Relaxed structures: Sc4Ni5Zn

Films of Sc4Ni5Zn with (110) faces were cut to different thicknesses. Each has the bulk's composition, and bare surfaces. The in-plane lattice was held at the bulk's, and all atoms relaxed.

Sc4Ni5Zn (P4/mmm), relaxed in PBEsol:
{"group": "P4/mmm", "cell": {"a": 3.104, "c": 15.011}, "sites": [["Ni", "1c", 0.5, 0.5, 0], ["Ni", "2h", 0.5, 0.5, 0.2111], ["Ni", "2h", 0.5, 0.5, 0.4162], ["Sc", "2g", 0, 0, 0.1047], ["Sc", "2g", 0, 0, 0.3144], ["Zn", "1b", 0, 0, 0.5]]}

The (110) surface of Sc4Ni5Zn (P4/mmm), 4.4 Å film, relaxed in r2SCAN:
20
Lattice="15.1469 0 0 0 4.4172 0 0 0 15.198" pbc="T T F"
Zn 7.573 2.209 6.292
Sc 1.615 2.209 6.436
Sc 4.834 2.209 6.38
Sc 10.313 2.209 6.38
Sc 13.531 2.209 6.436
Ni 6.334 0 6.794
Ni 8.813 0 6.794
Ni 0 0 6.885
Ni 3.259 0 6.868
Ni 11.888 0 6.868
Ni 0 2.209 8.313
Ni 3.259 2.209 8.33
Ni 11.888 2.209 8.33
Ni 6.334 2.209 8.404
Ni 8.813 2.209 8.404
Sc 1.615 0 8.762
Sc 4.834 0 8.818
Sc 10.313 0 8.818
Sc 13.531 0 8.762
Zn 7.573 0 8.906

The (110) surface of Sc4Ni5Zn (P4/mmm), 4.4 Å film, relaxed in PBEsol:
20
Lattice="15.0112 0 0 0 4.39 0 0 0 15.198" pbc="T T F"
Zn 7.506 2.195 6.294
Sc 1.598 2.195 6.438
Sc 4.778 2.195 6.387
Sc 10.234 2.195 6.387
Sc 13.413 2.195 6.438
Ni 6.262 0 6.799
Ni 8.749 0 6.799
Ni 0 0 6.883
Ni 3.217 0 6.867
Ni 11.794 0 6.867
Ni 0 2.195 8.315
Ni 3.217 2.195 8.331
Ni 11.794 2.195 8.331
Ni 6.262 2.195 8.399
Ni 8.749 2.195 8.399
Sc 1.598 0 8.76
Sc 4.778 0 8.811
Sc 10.234 0 8.811
Sc 13.413 0 8.76
Zn 7.506 0 8.904

The (110) surface of Sc4Ni5Zn (P4/mmm), 6.6 Å film, relaxed in r2SCAN:
30
Lattice="15.1469 0 0 0 4.4172 0 0 0 17.3961" pbc="T T F"
Sc 4.779 2.209 6.394
Sc 10.368 2.209 6.394
Sc 1.595 2.209 6.466
Zn 7.573 2.209 6.532
Sc 13.552 2.209 6.466
Ni 0 0 6.735
Ni 3.204 0 6.701
Ni 6.334 0 6.682
Ni 8.813 0 6.682
Ni 11.943 0 6.701
Sc 1.601 0 8.698
Sc 4.758 0 8.698
Zn 7.573 0 8.698
Sc 10.389 0 8.698
Sc 13.546 0 8.698
Ni 0 2.209 8.698
Ni 3.216 2.209 8.698
Ni 6.225 2.209 8.698
Ni 8.922 2.209 8.698
Ni 11.931 2.209 8.698
Ni 0 0 10.662
Ni 3.204 0 10.695
Ni 6.334 0 10.714
Ni 8.813 0 10.714
Ni 11.943 0 10.695
Sc 1.595 2.209 10.931
Zn 7.573 2.209 10.864
Sc 13.552 2.209 10.931
Sc 4.779 2.209 11.002
Sc 10.368 2.209 11.002

The (110) surface of Sc4Ni5Zn (P4/mmm), 6.6 Å film, relaxed in PBEsol:
30
Lattice="15.0112 0 0 0 4.39 0 0 0 17.3961" pbc="T T F"
Sc 4.73 2.195 6.414
Sc 10.281 2.195 6.414
Sc 1.578 2.195 6.485
Zn 7.506 2.195 6.538
Sc 13.433 2.195 6.485
Ni 0 0 6.74
Ni 3.169 0 6.709
Ni 6.263 0 6.686
Ni 8.748 0 6.686
Ni 11.842 0 6.709
Sc 1.585 0 8.698
Sc 4.711 0 8.698
Zn 7.506 0 8.698
Sc 10.3 0 8.698
Sc 13.426 0 8.698
Ni 0 2.195 8.698
Ni 3.185 2.195 8.698
Ni 6.159 2.195 8.698
Ni 8.852 2.195 8.698
Ni 11.827 2.195 8.698
Ni 0 0 10.656
Ni 3.169 0 10.687
Ni 6.263 0 10.711
Ni 8.748 0 10.711
Ni 11.842 0 10.687
Sc 1.578 2.195 10.911
Zn 7.506 2.195 10.858
Sc 13.433 2.195 10.911
Sc 4.73 2.195 10.982
Sc 10.281 2.195 10.982

The (110) surface of Sc4Ni5Zn (P4/mmm), 8.8 Å film, relaxed in r2SCAN:
40
Lattice="15.1469 0 0 0 4.4172 0 0 0 19.5941" pbc="T T F"
Sc 1.595 2.209 6.434
Sc 4.783 2.209 6.361
Zn 7.573 2.209 6.387
Sc 10.364 2.209 6.361
Sc 13.552 2.209 6.434
Ni 3.189 0 6.746
Ni 11.958 0 6.746
Ni 0 0 6.784
Ni 6.372 0 6.787
Ni 8.775 0 6.787
Ni 3.224 2.209 8.543
Ni 6.261 2.209 8.512
Ni 8.886 2.209 8.512
Ni 11.923 2.209 8.543
Ni 0 2.209 8.584
Sc 1.603 0 8.727
Sc 4.762 0 8.716
Sc 10.385 0 8.716
Sc 13.544 0 8.727
Zn 7.573 0 8.94
Zn 7.573 2.209 10.654
Sc 1.603 2.209 10.868
Sc 4.762 2.209 10.878
Sc 10.385 2.209 10.878
Sc 13.544 2.209 10.868
Ni 0 0 11.01
Ni 3.224 0 11.051
Ni 6.261 0 11.082
Ni 8.886 0 11.082
Ni 11.923 0 11.051
Ni 0 2.209 12.81
Ni 3.189 2.209 12.849
Ni 6.372 2.209 12.807
Ni 8.775 2.209 12.807
Ni 11.958 2.209 12.849
Sc 1.595 0 13.16
Sc 4.783 0 13.233
Zn 7.573 0 13.207
Sc 10.364 0 13.233
Sc 13.552 0 13.16

The (110) surface of Sc4Ni5Zn (P4/mmm), 8.8 Å film, relaxed in PBEsol:
40
Lattice="15.0112 0 0 0 4.39 0 0 0 19.5941" pbc="T T F"
Sc 4.736 2.195 6.379
Zn 7.506 2.195 6.382
Sc 10.276 2.195 6.379
Sc 1.576 2.195 6.453
Sc 13.435 2.195 6.453
Ni 0 0 6.801
Ni 3.154 0 6.766
Ni 6.301 0 6.801
Ni 8.71 0 6.801
Ni 11.857 0 6.766
Ni 3.19 2.195 8.529
Ni 6.198 2.195 8.5
Ni 8.813 2.195 8.5
Ni 11.821 2.195 8.529
Ni 0 2.195 8.574
Sc 1.587 0 8.739
Sc 4.716 0 8.729
Sc 10.295 0 8.729
Sc 13.425 0 8.739
Zn 7.506 0 8.951
Zn 7.506 2.195 10.643
Sc 1.587 2.195 10.855
Sc 4.716 2.195 10.865
Sc 10.295 2.195 10.865
Sc 13.425 2.195 10.855
Ni 0 0 11.02
Ni 3.19 0 11.065
Ni 6.198 0 11.095
Ni 8.813 0 11.095
Ni 11.821 0 11.065
Ni 0 2.195 12.793
Ni 3.154 2.195 12.828
Ni 6.301 2.195 12.793
Ni 8.71 2.195 12.793
Ni 11.857 2.195 12.828
Sc 1.576 0 13.141
Sc 13.435 0 13.141
Sc 4.736 0 13.215
Zn 7.506 0 13.213
Sc 10.276 0 13.215
